Relaxed structures: InTe

In InTe, one Te atom in 16 was replaced by P or As. All runs used one cell of 32 atoms, in which the atoms and the lattice relaxed.

P substituting for Te in InTe (P63/mmc), 1 in 16, spin-polarized, relaxed in r2SCAN+D3(BJ) (our DFT code):
{"group": "P3m1", "cell": {"a": 8.616, "c": 17.636}, "sites": [["In", "1a", 0, 0, 0.1731], ["In", "1a", 0, 0, 0.3307], ["In", "1c", "2/3", "1/3", 0.6695], ["In", "1c", "2/3", "1/3", 0.827], ["In", "3d", 0.0005, 0.5002, 0.1734], ["In", "3d", 0.0009, 0.5005, 0.3312], ["In", "3d", 0.1516, 0.3032, 0.6653], ["In", "3d", 0.1654, 0.3307, 0.8237], ["P", "1a", 0, 0, 0.6002], ["Te", "1a", 0, 0, 0.9048], ["Te", "1c", "2/3", "1/3", 0.0956], ["Te", "1c", "2/3", "1/3", 0.408], ["Te", "3d", 0.0024, 0.5012, 0.9024], ["Te", "3d", 0.0028, 0.5014, 0.597], ["Te", "3d", 0.1661, 0.3322, 0.409], ["Te", "3d", 0.1666, 0.3333, 0.0952]]}

P substituting for Te in InTe (P63/mmc), 1 in 16, spin-polarized, relaxed in PBE+D3(BJ) (Quantum ESPRESSO):
{"group": "P3m1", "cell": {"a": 8.594, "c": 17.363}, "sites": [["In", "1a", 0, 0, 0.1716], ["In", "1a", 0, 0, 0.332], ["In", "1c", "2/3", "1/3", 0.6688], ["In", "1c", "2/3", "1/3", 0.829], ["In", "3d", 0.0005, 0.5003, 0.1719], ["In", "3d", 0.001, 0.5005, 0.3325], ["In", "3d", 0.1507, 0.3014, 0.6639], ["In", "3d", 0.1653, 0.3306, 0.8248], ["P", "1a", 0, 0, 0.5943], ["Te", "1a", 0, 0, 0.9095], ["Te", "1c", "2/3", "1/3", 0.0909], ["Te", "1c", "2/3", "1/3", 0.4124], ["Te", "3d", 0.0031, 0.5015, 0.9071], ["Te", "3d", 0.0031, 0.5015, 0.5931], ["Te", "3d", 0.166, 0.3319, 0.4135], ["Te", "3d", 0.1666, 0.3332, 0.0905]]}

As substituting for Te in InTe (P63/mmc), 1 in 16, spin-polarized, relaxed in r2SCAN+D3(BJ) (our DFT code):
{"group": "P3m1", "cell": {"a": 8.634, "c": 17.644}, "sites": [["As", "1a", 0, 0, 0.5946], ["In", "1a", 0, 0, 0.173], ["In", "1a", 0, 0, 0.3305], ["In", "1c", "2/3", "1/3", 0.6698], ["In", "1c", "2/3", "1/3", 0.8273], ["In", "3d", 0.0004, 0.5002, 0.1733], ["In", "3d", 0.0007, 0.5003, 0.331], ["In", "3d", 0.1533, 0.3067, 0.666], ["In", "3d", 0.1657, 0.3313, 0.8243], ["Te", "1a", 0, 0, 0.9047], ["Te", "1c", "2/3", "1/3", 0.0958], ["Te", "1c", "2/3", "1/3", 0.4077], ["Te", "3d", 0.002, 0.501, 0.9028], ["Te", "3d", 0.0028, 0.5014, 0.5975], ["Te", "3d", 0.1662, 0.3323, 0.4085], ["Te", "3d", 0.1667, 0.3334, 0.0954]]}

As substituting for Te in InTe (P63/mmc), 1 in 16, spin-polarized, relaxed in PBE+D3(BJ) (Quantum ESPRESSO):
{"group": "P3m1", "cell": {"a": 8.613, "c": 17.376}, "sites": [["As", "1a", 0, 0, 0.5883], ["In", "1a", 0, 0, 0.1715], ["In", "1a", 0, 0, 0.3317], ["In", "1c", "2/3", "1/3", 0.6688], ["In", "1c", "2/3", "1/3", 0.8291], ["In", "3d", 0.0005, 0.5002, 0.1719], ["In", "3d", 0.0006, 0.5003, 0.3324], ["In", "3d", 0.1526, 0.3052, 0.6647], ["In", "3d", 0.1656, 0.3312, 0.8256], ["Te", "1a", 0, 0, 0.9093], ["Te", "1c", "2/3", "1/3", 0.0913], ["Te", "1c", "2/3", "1/3", 0.4123], ["Te", "3d", 0.0024, 0.5012, 0.9074], ["Te", "3d", 0.0032, 0.5016, 0.5935], ["Te", "3d", 0.166, 0.332, 0.4129], ["Te", "3d", 0.1667, 0.3334, 0.0908]]}
